Crystal record: Sn2Sb2Te5 (Cm)

The starting structure is that of Ge2Sb2Te5 (Cm), with Ge replaced by Sn.

PBEsol: plane-wave DFT (VASP), gave the structure
PET-MAD-S 1.6: machine-learned potential, relaxed for itself

Computing times, on virtual CPUs of a shared server
Method | k-points | One run
PBEsol (VASP) | 5×5×4 | 5 min on 1 CPU
r2SCAN (VASP) | 5×5×4 | 3.4 min on 2 CPUs
HSEsol (VASP) | 3×3×2 | 3.7 min on 12 CPUs
PET-MAD-S 1.6 | n/a | under 1 s on 1 CPU
One run is the wall time to compute the 9-atom cell from scratch, at fixed geometry with those k-points, plus any analysis of its bands, orbitals and charges, which differs between methods.

The crystal is monoclinic (Cm). Its primitive cell in POSCAR format:
Sn2Sb2Te5
1.0
6.8394 -3.093 0.0006
6.8394 3.093 0.0006
-6.8307 0 6.8668
Sn Sb Te
2 2 5
Direct
0.5021 0.5021 0.0187
0.2811 0.2811 0.1805
0.1173 0.1173 0.4157
0.8978 0.8978 0.5824
0.4029 0.4029 0.5993
0.1966 0.1966 0.7918
0.9911 0.9911 0.994
0.8024 0.8024 0.1999
0.6087 0.6087 0.4177

Sn has 6 Te at 2.98 to 3.29 Å; Sb has 6 Te at 2.93 to 3.22 Å.

At 0 K, PBEsol finds a vibration that is very soft or unstable.

Property | Method and value
Formation energy (eV/atom) | PBEsol gives −0.152, PET-MAD-S 1.6 gives −0.177
Volume per atom (Å³) | PBEsol gives 32.28, PET-MAD-S 1.6 gives 33.96
Highest TO phonon at Γ (cm⁻¹) | PBEsol gives 134, PET-MAD-S 1.6 gives 133

It has no band gap in PBEsol.